Relaxed structures: Nb2MoNi

Films of Nb2MoNi with (110) faces were cut to different thicknesses. Each has the bulk's composition, and bare surfaces. The in-plane lattice was held at the bulk's, and all atoms relaxed.

Nb2MoNi (P4/mmm), relaxed in r2SCAN+rVV10:
{"group": "P4/mmm", "cell": {"a": 3.212, "c": 5.973}, "sites": [["Mo", "1c", 0.5, 0.5, 0], ["Nb", "2g", 0, 0, 0.2556], ["Ni", "1d", 0.5, 0.5, 0.5]]}

The (110) surface of Nb2MoNi (P4/mmm), 4.5 Å film, relaxed in r2SCAN:
8
Lattice="5.994 0 0 0 4.553 0 0 0 15.2625" pbc="T T F"
Nb 1.474 2.277 6.532
Nb 4.52 2.277 6.532
Mo 0 0 6.616
Ni 2.997 0 6.758
Ni 2.997 2.277 8.505
Mo 0 2.277 8.647
Nb 1.474 0 8.73
Nb 4.52 0 8.73

The (110) surface of Nb2MoNi (P4/mmm), 4.5 Å film, relaxed in PBEsol:
8
Lattice="5.9408 0 0 0 4.5256 0 0 0 15.2625" pbc="T T F"
Nb 1.465 2.263 6.536
Nb 4.476 2.263 6.536
Mo 0 0 6.619
Ni 2.97 0 6.745
Ni 2.97 2.263 8.518
Mo 0 2.263 8.643
Nb 1.465 0 8.726
Nb 4.476 0 8.726

The (110) surface of Nb2MoNi (P4/mmm), 4.5 Å film, relaxed in r2SCAN+rVV10:
8
Lattice="5.9728 0 0 0 4.5428 0 0 0 15.2625" pbc="T T F"
Nb 1.472 2.271 6.528
Nb 4.501 2.271 6.528
Mo 0 0 6.615
Ni 2.986 0 6.755
Ni 2.986 2.271 8.507
Mo 0 2.271 8.648
Nb 1.472 0 8.734
Nb 4.501 0 8.734

The (110) surface of Nb2MoNi (P4/mmm), 6.8 Å film, relaxed in r2SCAN:
12
Lattice="5.994 0 0 0 4.553 0 0 0 17.5251" pbc="T T F"
Nb 1.461 2.277 6.513
Nb 4.533 2.277 6.513
Mo 0 0 6.58
Ni 2.997 0 6.708
Nb 1.511 0 8.763
Nb 4.483 0 8.763
Mo 0 2.277 8.763
Ni 2.997 2.277 8.763
Ni 2.997 0 10.817
Mo 0 0 10.945
Nb 1.461 2.277 11.012
Nb 4.533 2.277 11.012

The (110) surface of Nb2MoNi (P4/mmm), 6.8 Å film, relaxed in PBEsol:
12
Lattice="5.9408 0 0 0 4.5256 0 0 0 17.5251" pbc="T T F"
Nb 1.457 2.263 6.534
Nb 4.484 2.263 6.534
Mo 0 0 6.587
Ni 2.97 0 6.704
Nb 1.499 0 8.763
Nb 4.442 0 8.763
Mo 0 2.263 8.763
Ni 2.97 2.263 8.763
Ni 2.97 0 10.821
Mo 0 0 10.938
Nb 1.457 2.263 10.991
Nb 4.484 2.263 10.991

The (110) surface of Nb2MoNi (P4/mmm), 6.8 Å film, relaxed in r2SCAN+rVV10:
12
Lattice="5.9728 0 0 0 4.5428 0 0 0 17.5251" pbc="T T F"
Nb 1.46 2.271 6.513
Nb 4.513 2.271 6.513
Mo 0 0 6.581
Ni 2.986 0 6.709
Nb 1.507 0 8.763
Nb 4.465 0 8.763
Mo 0 2.271 8.763
Ni 2.986 2.271 8.763
Ni 2.986 0 10.816
Mo 0 0 10.944
Nb 1.46 2.271 11.013
Nb 4.513 2.271 11.013

The (110) surface of Nb2MoNi (P4/mmm), 9.1 Å film, relaxed in r2SCAN:
16
Lattice="5.994 0 0 0 4.553 0 0 0 19.7876" pbc="T T F"
Mo 0 0 6.544
Nb 1.461 2.277 6.534
Nb 4.533 2.277 6.534
Ni 2.997 0 6.66
Nb 1.525 0 8.701
Nb 4.469 0 8.701
Mo 0 2.277 8.745
Ni 2.997 2.277 8.952
Ni 2.997 0 10.835
Mo 0 0 11.043
Nb 1.525 2.277 11.087
Nb 4.469 2.277 11.087
Ni 2.997 2.277 13.128
Mo 0 2.277 13.243
Nb 1.461 0 13.254
Nb 4.533 0 13.254

The (110) surface of Nb2MoNi (P4/mmm), 9.1 Å film, relaxed in PBEsol:
16
Lattice="5.9408 0 0 0 4.5256 0 0 0 19.7876" pbc="T T F"
Mo 0 0 6.562
Nb 1.456 2.263 6.562
Nb 4.485 2.263 6.562
Ni 2.97 0 6.664
Nb 1.511 0 8.712
Nb 4.43 0 8.712
Mo 0 2.263 8.757
Ni 2.97 2.263 8.941
Ni 2.97 0 10.846
Mo 0 0 11.031
Nb 1.511 2.263 11.075
Nb 4.43 2.263 11.075
Ni 2.97 2.263 13.123
Nb 1.456 0 13.225
Nb 4.485 0 13.225
Mo 0 2.263 13.226

The (110) surface of Nb2MoNi (P4/mmm), 9.1 Å film, relaxed in r2SCAN+rVV10:
16
Lattice="5.9728 0 0 0 4.5428 0 0 0 19.7876" pbc="T T F"
Mo 0 0 6.546
Nb 1.461 2.271 6.536
Nb 4.512 2.271 6.536
Ni 2.986 0 6.662
Nb 1.521 0 8.705
Nb 4.452 0 8.705
Mo 0 2.271 8.748
Ni 2.986 2.271 8.949
Ni 2.986 0 10.838
Mo 0 0 11.04
Nb 1.521 2.271 11.082
Nb 4.452 2.271 11.082
Ni 2.986 2.271 13.125
Mo 0 2.271 13.242
Nb 1.461 0 13.252
Nb 4.512 0 13.252
